Tetragonal TiNi4In3 from first principles

TiNi4In3 was modelled from TiRh4In3 (I4/mmm) by replacing Rh by Ni.

We optimised the atoms and lattice with plane-wave r2SCAN in VASP, keeping the symmetry. For comparison we relaxed it with the machine-learned potential MACE-MPA-0.

Computing times, on virtual CPUs of a shared Intel Xeon server
Method | k-points | One run
r2SCAN (VASP) | 9×9×9 | not given
r2SCAN (GPAW) | 9×9×9 | 15 min on 8 CPUs
r2SCAN-L (VASP) | 9×9×9 | not given
MACE-MPA-0 | n/a | under 1 s on 1 CPU
One run is the wall time to compute the 8-atom cell from scratch, at fixed geometry with those k-points, plus any analysis of its bands, orbitals and charges, which differs between methods.

The properties listed below are for a state with no moment on Ni. The density of states is a broadened average over interpolated bands, and can be 20% or more from the value at the Fermi level itself.

Property | r2SCAN | MACE-MPA-0
Formation energy (eV/atom) | −0.255 | −0.212
Volume per atom (Å³) | 14.61 | 15.06
Bulk modulus (GPa) | n/a | 124
Density of states at E_F (states/eV per atom) | 0.41 | n/a

It has no band gap in r2SCAN, and the states at the Fermi level are mainly Ni d and Ti d.

At 0 K, MACE-MPA-0 finds no imaginary vibration in a supercell of 64 atoms.

{"space_group": "I4/mmm (No. 139)", "abc_angstrom": [4.355, 4.355, 12.327], "angles": [90, 90, 90], "sites": [["Ti", "2a", 0, 0, 0], ["Ni", "8g", 0, 0.5, 0.1173], ["In", "2b", 0, 0, 0.5], ["In", "4e", 0, 0, 0.2466]]}